Relaxed structures: MgCd2WO6

Shear strain was applied to MgCd2WO6 between [0001] and [11-20]. The strain is the decrease of the right angle between them, in hundredths of a radian. Only the atoms relaxed in the strained cells.

MgCd2WO6 (R3), relaxed in r2SCAN:
{"group": "R3", "cell": {"a": 5.423, "c": 13.662}, "sites": [["Cd", "3a", 0, 0, 0.2701], ["Cd", "3a", 0, 0, 0.7533], ["Mg", "3a", 0, 0, 0.0012], ["O", "9b", 0.0134, 0.4108, 0.2433], ["O", "9b", 0.0796, 0.7237, 0.0805], ["W", "3a", 0, 0, 0.501]]}

MgCd2WO6 (R3), +1.5% shear strain between [0001] and [11-20], relaxed in r2SCAN (doubtful: two programs disagree under PBEsol):
10
Lattice="-4.5326 2.6773 1.5656 -4.5528 -0.0343 -3.1311 -4.5731 -2.7459 1.5656" pbc="T T T"
O -5.648 -0.578 -1.457
O -7.869 0.984 -1.209
O -7.88 -1.615 -0.303
Cd -10.283 -0.08 0.005
W -6.842 -0.054 0
Cd -3.685 -0.024 -0.003
Mg -0.016 -0.003 -0.001
O -5.654 1.486 0.274
O -5.659 -1.041 1.197
O -7.884 0.462 1.498

MgCd2WO6 (R3), +1.5% shear strain between [0001] and [11-20], relaxed in PBEsol (doubtful: two programs disagree under PBEsol):
10
Lattice="-4.5416 2.6718 1.5623 -4.5619 -0.0342 -3.1246 -4.5822 -2.7402 1.5623" pbc="T T T"
O -5.655 -0.589 -1.452
O -7.881 0.976 -1.219
O -7.892 -1.62 -0.291
Cd -10.297 -0.079 0.005
W -6.859 -0.054 0
Cd -3.721 -0.024 -0.004
Mg -0.014 -0.003 -0.001
O -5.661 1.487 0.26
O -5.666 -1.03 1.205
O -7.896 0.475 1.496

MgCd2WO6 (R3), +3% shear strain between [0001] and [11-20], relaxed in r2SCAN (doubtful: two programs disagree under PBEsol):
10
Lattice="-4.5123 2.6431 1.5656 -4.5528 -0.0686 -3.1311 -4.5934 -2.7802 1.5656" pbc="T T T"
O -5.641 -0.622 -1.453
O -7.859 0.928 -1.217
O -7.881 -1.67 -0.306
Cd -10.286 -0.159 0.01
W -6.843 -0.107 0
Cd -3.685 -0.049 -0.008
O -5.655 1.441 0.279
O -5.664 -1.083 1.203
O -7.89 0.403 1.495
Mg -4.529 2.636 1.563

MgCd2WO6 (R3), +3% shear strain between [0001] and [11-20], relaxed in PBEsol (doubtful: two programs disagree under PBEsol):
10
Lattice="-4.5213 2.6376 1.5623 -4.5619 -0.0684 -3.1246 -4.6025 -2.7744 1.5623" pbc="T T T"
O -5.649 -0.633 -1.449
O -7.872 0.92 -1.227
O -7.892 -1.675 -0.294
Cd -10.3 -0.158 0.011
W -6.859 -0.108 -0.001
Cd -3.721 -0.048 -0.008
O -5.662 1.442 0.266
O -5.67 -1.071 1.211
O -7.901 0.416 1.493
Mg -4.537 2.631 1.559

MgCd2WO6 (R3), +4.5% shear strain between [0001] and [11-20], relaxed in r2SCAN (doubtful: two programs disagree under PBEsol):
10
Lattice="-4.4921 2.6088 1.5656 -4.5528 -0.1028 -3.1311 -4.6136 -2.8145 1.5656" pbc="T T T"
O -5.635 -0.668 -1.45
O -7.847 0.874 -1.225
O -7.882 -1.723 -0.308
Cd -10.295 -0.239 0.015
W -6.843 -0.161 -0.001
Cd -3.687 -0.073 -0.011
O -5.653 1.395 0.284
O -5.667 -1.125 1.208
O -7.892 0.344 1.492
Mg -4.512 2.598 1.561

MgCd2WO6 (R3), +4.5% shear strain between [0001] and [11-20], relaxed in PBEsol (doubtful: two programs disagree under PBEsol):
10
Lattice="-4.501 2.6034 1.5623 -4.5619 -0.1026 -3.1246 -4.6228 -2.8086 1.5623" pbc="T T T"
O -5.643 -0.679 -1.445
O -7.861 0.864 -1.235
O -7.895 -1.728 -0.295
Cd -10.304 -0.238 0.016
W -6.86 -0.162 -0.001
Cd -3.721 -0.073 -0.012
O -5.66 1.397 0.27
O -5.675 -1.113 1.217
O -7.904 0.358 1.49
Mg -4.519 2.593 1.557
